Computed properties of HfNbZrTiO8 (I-4)

This crystal was modelled from HfZrO4 (P-4m2; itself made from ZrO2 by substitution) by replacing 50% of the Zr by Ti in an ordered pattern, then replacing 50% of the Hf by Nb in an ordered pattern.

How was it computed?
VASP relaxed the cell in PBE, with PBE PAW potentials (O, Ti_sv, Zr_sv, Nb_sv, Hf_pv), a 520 eV cutoff, Gaussian smearing of 0.1 eV. A copy was also relaxed with the machine-learned potential MACE-MPA-0.

Computing times, on virtual CPUs of a shared server
Method | k-points | One run
PBE (VASP) | 7×7×7 | 4 min on 8 CPUs
MACE-MPA-0 | n/a | under 1 s on 1 CPU
One run is the wall time to compute the 12-atom cell from scratch, at fixed geometry with those k-points, plus any analysis of its bands, orbitals and charges, which differs between methods.

A machine-learned potential finds that this structure, once disturbed, distorts and gains at least 12 meV per atom. PBE often misses the gap of magnetic compounds like this one. The spins were started parallel, and another order may lie lower.

What does the calculation predict?
Property | Method and value
Formation energy (eV/atom) | PBE gives −3.087, MACE-MPA-0 gives −3.233
Spin moment per atom (μB) | PBE gives 0.03
Volume per atom (Å³) | PBE gives 11.12, MACE-MPA-0 gives 11.19

It has no band gap in PBE, and the states at the Fermi level are mainly Ti d and Nb d.

What is known of its stability?
At 0 K, MACE-MPA-0 finds it unstable against strain.

Where are the atoms?
The crystal is tetragonal, I-4 (No. 82), with a = 5.039 Å, c = 10.509 Å. Its sites are O 8g (0.300, 0.261, 0.1591), 8g (0.230, 0.302, 0.4119); Ti 2d (1/2, 0, 1/4); Zr 2c (0, 1/2, 1/4); Nb 2a (0, 0, 0); Hf 2b (0, 0, 1/2).